Relaxed structures: Ti2InN

In Ti2InN, one N atom in 8 was replaced by H or Br. All runs used one cell of 32 atoms, in which the atoms and the lattice relaxed.

Ti2InN (P63/mmc), relaxed in SG4 (VASP):
{"group": "P6_3/mmc", "cell": {"a": 3.05, "c": 13.929}, "sites": [["In", "2c", "1/3", "2/3", 0.25], ["N", "2a", 0, 0, 0], ["Ti", "4f", "1/3", "2/3", 0.5793]]}

H substituting for N in Ti2InN (P63/mmc), 1 in 8, relaxed in r2SCAN (VASP):
{"group": "P-3m1", "cell": {"a": 6.191, "c": 13.932}, "sites": [["H", "1a", 0, 0, 0], ["In", "2d", "1/3", "2/3", 0.7507], ["In", "6i", 0.1667, 0.3334, 0.2503], ["N", "1b", 0, 0, 0.5], ["N", "3e", 0, 0.5, 0], ["N", "3f", 0, 0.5, 0.5], ["Ti", "2d", "1/3", "2/3", 0.078], ["Ti", "2d", "1/3", "2/3", 0.4223], ["Ti", "6i", 0.1667, 0.3335, 0.5789], ["Ti", "6i", 0.1692, 0.3385, 0.9212]]}

H substituting for N in Ti2InN (P63/mmc), 1 in 8, relaxed in PBEsol (Quantum ESPRESSO):
{"group": "P-3m1", "cell": {"a": 6.143, "c": 13.805}, "sites": [["H", "1a", 0, 0, 0], ["In", "2d", "1/3", "2/3", 0.7503], ["In", "6i", 0.1667, 0.3333, 0.2503], ["N", "1b", 0, 0, 0.5], ["N", "3e", 0, 0.5, 0], ["N", "3f", 0, 0.5, 0.5], ["Ti", "2d", "1/3", "2/3", 0.0778], ["Ti", "2d", "1/3", "2/3", 0.4227], ["Ti", "6i", 0.1667, 0.3335, 0.5782], ["Ti", "6i", 0.1698, 0.3396, 0.9212]]}

H substituting for N in Ti2InN (P63/mmc), 1 in 8, relaxed in SG4 (VASP):
{"group": "P-3m1", "cell": {"a": 6.139, "c": 13.847}, "sites": [["H", "1a", 0, 0, 0], ["In", "2d", "1/3", "2/3", 0.7502], ["In", "6i", 0.1667, 0.3333, 0.2503], ["N", "1b", 0, 0, 0.5], ["N", "3e", 0, 0.5, 0], ["N", "3f", 0, 0.5, 0.5], ["Ti", "2d", "1/3", "2/3", 0.0778], ["Ti", "2d", "1/3", "2/3", 0.4226], ["Ti", "6i", 0.1667, 0.3335, 0.5784], ["Ti", "6i", 0.1699, 0.3398, 0.9211]]}

Br substituting for N in Ti2InN (P63/mmc), 1 in 8, relaxed in r2SCAN (VASP):
{"group": "P-3m1", "cell": {"a": 6.272, "c": 14.122}, "sites": [["Br", "1a", 0, 0, 0], ["In", "2d", "1/3", "2/3", 0.7375], ["In", "6i", 0.1672, 0.3345, 0.2531], ["N", "1b", 0, 0, 0.5], ["N", "3e", 0, 0.5, 0], ["N", "3f", 0, 0.5, 0.5], ["Ti", "2d", "1/3", "2/3", 0.0802], ["Ti", "2d", "1/3", "2/3", 0.4236], ["Ti", "6i", 0.166, 0.332, 0.5763], ["Ti", "6i", 0.1892, 0.3783, 0.9097]]}

Br substituting for N in Ti2InN (P63/mmc), 1 in 8, relaxed in PBEsol (Quantum ESPRESSO):
{"group": "P-3m1", "cell": {"a": 6.226, "c": 13.956}, "sites": [["Br", "1a", 0, 0, 0], ["In", "2d", "1/3", "2/3", 0.7383], ["In", "6i", 0.167, 0.3341, 0.253], ["N", "1b", 0, 0, 0.5], ["N", "3e", 0, 0.5, 0], ["N", "3f", 0, 0.5, 0.5], ["Ti", "2d", "1/3", "2/3", 0.0801], ["Ti", "2d", "1/3", "2/3", 0.4242], ["Ti", "6i", 0.1662, 0.3323, 0.5758], ["Ti", "6i", 0.1879, 0.3757, 0.911]]}

Br substituting for N in Ti2InN (P63/mmc), 1 in 8, relaxed in SG4 (VASP):
{"group": "P-3m1", "cell": {"a": 6.222, "c": 13.993}, "sites": [["Br", "1a", 0, 0, 0], ["In", "2d", "1/3", "2/3", 0.7384], ["In", "6i", 0.1671, 0.3341, 0.253], ["N", "1b", 0, 0, 0.5], ["N", "3e", 0, 0.5, 0], ["N", "3f", 0, 0.5, 0.5], ["Ti", "2d", "1/3", "2/3", 0.0801], ["Ti", "2d", "1/3", "2/3", 0.4241], ["Ti", "6i", 0.1662, 0.3323, 0.5759], ["Ti", "6i", 0.1875, 0.375, 0.9111]]}
